Relaxed structures: AlBiO3

In AlBiO3, every Bi atom was replaced by Sc, Ru or Sb. Each began in the structure of AlBiO3, and the atoms and the lattice relaxed within its symmetry.

AlBiO3 (Pm-3m), unstable to distortion according to a learned potential, relaxed in revPBE (our DFT code):
{"group": "Pm-3m", "cell": {"a": 3.816}, "sites": [["Al", "1b", 0.5, 0.5, 0.5], ["Bi", "1a", 0, 0, 0], ["O", "3c", 0, 0.5, 0.5]]}

AlScO3 (Pm-3m), unstable to distortion according to a learned potential, relaxed in PBE (VASP):
{"group": "Pm-3m", "cell": {"a": 3.645}, "sites": [["Al", "1b", 0.5, 0.5, 0.5], ["O", "3c", 0, 0.5, 0.5], ["Sc", "1a", 0, 0, 0]]}

AlScO3 (Pm-3m), unstable to distortion according to a learned potential, relaxed in revPBE (our DFT code):
{"group": "Pm-3m", "cell": {"a": 3.667}, "sites": [["Al", "1b", 0.5, 0.5, 0.5], ["O", "3c", 0, 0.5, 0.5], ["Sc", "1a", 0, 0, 0]]}

AlRuO3 (Pm-3m), spin-polarized, not the ground state, unstable to distortion according to a learned potential, relaxed in revPBE (our DFT code):
{"group": "Pm-3m", "cell": {"a": 3.732}, "sites": [["Al", "1b", 0.5, 0.5, 0.5], ["O", "3c", 0, 0.5, 0.5], ["Ru", "1a", 0, 0, 0]]}

AlRuO3 (Pm-3m), spin-polarized, not the ground state, unstable to distortion according to a learned potential, relaxed in r2SCAN (our DFT code):
{"group": "Pm-3m", "cell": {"a": 3.667}, "sites": [["Al", "1b", 0.5, 0.5, 0.5], ["O", "3c", 0, 0.5, 0.5], ["Ru", "1a", 0, 0, 0]]}

AlSbO3 (Pm-3m), unstable to distortion according to a learned potential, relaxed in PBE (VASP):
{"group": "Pm-3m", "cell": {"a": 3.754}, "sites": [["Al", "1b", 0.5, 0.5, 0.5], ["O", "3c", 0, 0.5, 0.5], ["Sb", "1a", 0, 0, 0]]}

AlSbO3 (Pm-3m), unstable to distortion according to a learned potential, relaxed in revPBE (our DFT code):
{"group": "Pm-3m", "cell": {"a": 3.78}, "sites": [["Al", "1b", 0.5, 0.5, 0.5], ["O", "3c", 0, 0.5, 0.5], ["Sb", "1a", 0, 0, 0]]}
